Relaxed structures: Ta2NbC3

One point defect at a time was put into Ta2NbC3: C vacancy (next to 1 Nb and 5 Ta); Nb-on-Ta antisite; C interstitial. The perfect cell has 30 atoms. Its lattice was held, and the atoms relaxed.

Ta2NbC3 (I4/mmm), relaxed in PBE (VASP):
{"group": "I4/mmm", "cell": {"a": 3.165, "c": 13.473}, "sites": [["C", "2b", 0, 0, 0.5], ["C", "4e", 0, 0, 0.1684], ["Nb", "2a", 0, 0, 0], ["Ta", "4e", 0, 0, 0.3364]]}

A neutral C vacancy (next to 1 Nb and 5 Ta) in Ta2NbC3 (I4/mmm), 30-atom cell, relaxed in PBE (VASP):
{"group": "I4", "cell": {"a": 7.076, "c": 13.473}, "sites": [["C", "2a", 0, 0, 0.033], ["C", "2a", 0, 0, 0.6999], ["C", "8c", 0.1006, 0.6987, 0.8677], ["C", "8c", 0.1008, 0.7014, 0.5315], ["C", "8c", 0.1013, 0.7011, 0.2005], ["Nb", "2a", 0, 0, 0.1957], ["Nb", "8c", 0.1015, 0.6957, 0.6993], ["Ta", "2a", 0, 0, 0.5411], ["Ta", "2a", 0, 0, 0.8637], ["Ta", "8c", 0.1013, 0.6973, 0.0355], ["Ta", "8c", 0.1076, 0.6902, 0.365]]}

A neutral Nb-on-Ta antisite in Ta2NbC3 (I4/mmm), 30-atom cell, relaxed in PBE (VASP):
{"group": "I4", "cell": {"a": 7.076, "c": 13.473}, "sites": [["C", "2a", 0, 0, 0.0315], ["C", "2a", 0, 0, 0.3675], ["C", "2a", 0, 0, 0.7015], ["C", "8c", 0.0996, 0.7003, 0.2002], ["C", "8c", 0.1001, 0.6999, 0.8682], ["C", "8c", 0.1007, 0.6982, 0.5315], ["Nb", "2a", 0, 0, 0.199], ["Nb", "2a", 0, 0, 0.5372], ["Nb", "8c", 0.0988, 0.7012, 0.6993], ["Ta", "2a", 0, 0, 0.8646], ["Ta", "8c", 0.0999, 0.7005, 0.3642], ["Ta", "8c", 0.1022, 0.6989, 0.0363]]}

A neutral C interstitial in Ta2NbC3 (I4/mmm), 30-atom cell, relaxed in PBE (VASP):
31
Lattice="6.3293 -3.1646 0 -3.1646 -6.3293 0 -1.5823 4.747 -6.7365" pbc="T T T"
Nb 1.467 -4.702 -6.696
C 0.014 -2.951 -6.723
C -0.014 -0.214 -6.723
C 3.253 0.034 -6.718
Nb -1.467 1.537 -6.696
Nb 1.582 1.582 -6.71
C -0.089 3.131 -6.718
C 0 -1.582 -6.107
C 1.561 -4.732 -4.451
Ta -3.156 -3.18 -4.481
Ta 3.156 0.015 -4.481
C -1.561 1.567 -4.451
C 1.582 1.582 -4.473
Ta 3.165 -3.165 -4.446
Ta 0.004 -3.098 -4.447
C -1.707 -1.584 -4.399
C 1.707 -1.581 -4.399
Ta -0.004 -0.066 -4.447
C -0.007 -6.336 -2.262
C 3.172 -6.323 -2.262
Ta -1.582 -4.747 -2.26
Ta 1.591 -4.728 -2.238
C 0.006 -3.179 -2.243
C 3.165 -3.165 -2.229
Ta -1.564 -1.57 -2.201
Ta 1.564 -1.594 -2.201
Ta 4.738 -1.601 -2.238
C -0.006 0.015 -2.243
Nb -0.327 -6.357 -0.091
Nb 3.491 -6.301 -0.091
C -1.582 -4.747 -0.008
